Crystal record: HfZrNb4C2N4 (C2/m)

HfZrNb4C2N4 was built from ZrNb2CN2 (Immm; itself made from NbN by substitution) by replacing 50% of the Zr by Hf in an ordered pattern.

How was it computed?
Structure relaxed by r2SCAN in the program VASP. Relaxed separately: PBEsol (VASP) and the machine-learned potential MACE-MPA-0.

Computing times, on virtual CPUs of a shared AMD EPYC server
Method | k-points | One run
r2SCAN (VASP) | 7×7×6 | 3.1 min on 8 CPUs
PBEsol (VASP) | 7×7×6 | 4 min on 4 CPUs
r2SCAN+rVV10 (VASP) | 7×7×6 | 7.2 min on 4 CPUs
MACE-MPA-0 | n/a | under 1 s on 1 CPU
One run is the wall time to compute the 12-atom cell from scratch, at fixed geometry with those k-points, plus any analysis of its bands, orbitals and charges, which differs between methods.

The formation energy's elemental references include diamond-cubic C. The density of states is a broadened average over interpolated bands, and can be 20% or more from the value at the Fermi level itself. The k-mesh alone can make changes of about 3% in the density of states, so its trend here is hardly resolved.

Where are the atoms?
The crystal is monoclinic (C2/m). Its primitive cell in extended XYZ format, in Å:
12
Lattice="1.5978 -2.253 -4.7373 -1.5978 2.253 -4.7373 3.1923 4.5036 0" pbc="T T T"
C 1.594 -2.233 -4.737
C 1.6 2.232 -4.737
N 0.022 -0.001 -3.141
N 1.574 2.253 -7.879
N 0.022 -0.001 -6.333
N 1.574 2.253 -1.596
Hf 1.597 -0.001 -4.737
Zr 1.595 4.504 -4.737
Nb -0.001 2.252 -3.286
Nb 3.193 2.251 -3.283
Nb 3.193 2.251 -6.191
Nb -0.001 2.252 -6.188

What does the calculation predict?
Property | Method and value
Formation energy (eV/atom) | r2SCAN gives −1.280, PBEsol gives −1.256, MACE-MPA-0 gives −1.071
Volume per atom (Å³) | r2SCAN gives 11.36, PBEsol gives 11.07, MACE-MPA-0 gives 11.46
Density of states within 0.4 eV of E_F (states/eV per atom) | r2SCAN gives 0.35, PBEsol gives 0.40

It has no band gap in r2SCAN, and the states at the Fermi level are mainly Nb d.

What is known of its stability?
At 0 K, MACE-MPA-0 finds it unstable against strain.